Crystal record: SnMo2Se2Te4 (P3m1)

SnMo2Se2Te4 was modelled from TiMo2Se2Te4 (P3m1) by replacing Ti by Hf, then replacing Hf by Sn.

How was it computed?
Our DFT code relaxed the cell in rVV10, with our DFT code's soft PAW datasets, plane waves to 420 eV, Gaussian smearing of 0.1 eV. A copy was also relaxed with r2SCAN+rVV10 (VASP).

Computing times, on virtual CPUs of a shared AMD EPYC server
Method | k-points | One run
rVV10 (our DFT code) | 9×9×2 | 63 s on 1 CPU
SCAN+rVV10 (VASP) | 9×9×2 | not given
r2SCAN+rVV10 (VASP) | 9×9×2 | not given
HISS (our DFT code) | 5×5×1 | 48 s on 2 CPUs
HSE06 (VASP) | 5×5×1 | not given
PBEsol+DMFT (w2dynamics) | 10×10×2 | not given
One run is the wall time to compute the 9-atom cell from scratch, at fixed geometry with those k-points, plus any analysis of its bands, orbitals and charges, which differs between methods. DMFT's k-points and times are for primitive cells, which can have fewer atoms, and one run covers its bands and all the iterations of its loop.

A machine-learned potential finds that this structure, once disturbed, distorts and gains at least 69 meV per atom. The density of states is a broadened average over interpolated bands, and can be 20% or more from the value at the Fermi level itself. The geometry comes from the rVV10 functional, which tends to make lattice constants too large, by up to about 3%.

Where are the atoms?
The crystal is trigonal (P3m1). Its primitive cell in extended XYZ format, in Å:
9
Lattice="3.6862 0 0 -1.8431 3.1924 0 0 0 20.8564" pbc="T T T"
Sn 0 0 20.854
Se 0 2.128 1.782
Se 0 2.128 19.063
Mo 0 0 7.28
Mo 0 2.128 14.224
Te 0 0 12.438
Te 0 0 16.022
Te 0 2.128 5.483
Te 0 2.128 9.067

What does the calculation predict?
Formation energy (eV/atom): rVV10 gives −0.114, r2SCAN+rVV10 gives −0.228
Volume per atom (Å³): rVV10 gives 27.27, r2SCAN+rVV10 gives 26.59
Density of states at E_F (states/eV per atom): rVV10 gives 0.25, r2SCAN+rVV10 gives 0.12

It has no band gap in rVV10, and the states at the Fermi level are mainly Se p and Mo d. Dynamical mean-field theory (PBEsol+DMFT in w2dynamics; U = 3.2 eV and J = 0.53 eV on Mo d; a static U of 3 eV on Se p and 2 eV on Te p) describes the paramagnet at 600 K. Such results depend on U and J, and some true Mott insulators stay metals. The paramagnet is a Fermi liquid. It has a mass enhancement of 1.0 and no large unscreened d moment.